Relaxed structures: HfSn3S8

A uniaxial stress strained HfSn3S8 along [1-100]. Positive strain is tensile. Indices refer to the conventional cell of the ordered crystal (R-3m). On the cubic axes of the simpler crystal in which Sn and Hf aren't told apart, [1-100] is of the type <211>. The atoms and the rest of the lattice relaxed, so that the only stress is the imposed one.

HfSn3S8 (R-3m), -0.5% uniaxial strain along [1-100], relaxed in PBE (VASP):
{"group": "C2/m", "cell": {"a": 12.81, "b": 7.476, "c": 7.416, "beta": 125.12}, "sites": [["Hf", "2d", 0, 0.5, 0.5], ["S", "4i", 0.2457, 0.5, 0.7409], ["S", "4i", 0.2471, 0.5, 0.2542], ["S", "8j", 0.0018, 0.2579, 0.2543], ["Sn", "2b", 0, 0.5, 0], ["Sn", "4f", 0.25, 0.25, 0.5]]}

HfSn3S8 (R-3m), -1% uniaxial strain along [1-100], relaxed in PBE (VASP):
{"group": "C2/m", "cell": {"a": 12.799, "b": 7.488, "c": 7.415, "beta": 125.39}, "sites": [["Hf", "2d", 0, 0.5, 0.5], ["S", "4i", 0.2466, 0.5, 0.7514], ["S", "4i", 0.2475, 0.5, 0.24], ["S", "8j", 0.0011, 0.2583, 0.7487], ["Sn", "2b", 0, 0.5, 0], ["Sn", "4e", 0.25, 0.25, 0]]}

HfSn3S8 (R-3m), -1.5% uniaxial strain along [1-100], relaxed in PBE (VASP):
{"group": "C2/m", "cell": {"a": 12.734, "b": 7.501, "c": 7.415, "beta": 125.33}, "sites": [["Hf", "2d", 0, 0.5, 0.5], ["S", "4i", 0.2474, 0.5, 0.7523], ["S", "4i", 0.248, 0.5, 0.24], ["S", "8j", 0.0005, 0.2586, 0.7483], ["Sn", "2b", 0, 0.5, 0], ["Sn", "4e", 0.25, 0.25, 0]]}

HfSn3S8 (R-3m), -1.5% uniaxial strain along [1-100], other dimensions held, relaxed in PBE (VASP):
{"group": "C2/m", "cell": {"a": 12.734, "b": 7.464, "c": 7.38, "beta": 125.11}, "sites": [["Hf", "2d", 0, 0.5, 0.5], ["S", "4i", 0.2469, 0.5, 0.7504], ["S", "4i", 0.2476, 0.5, 0.2409], ["S", "8j", 0.0009, 0.2571, 0.7488], ["Sn", "2b", 0, 0.5, 0], ["Sn", "4e", 0.25, 0.25, 0]]}
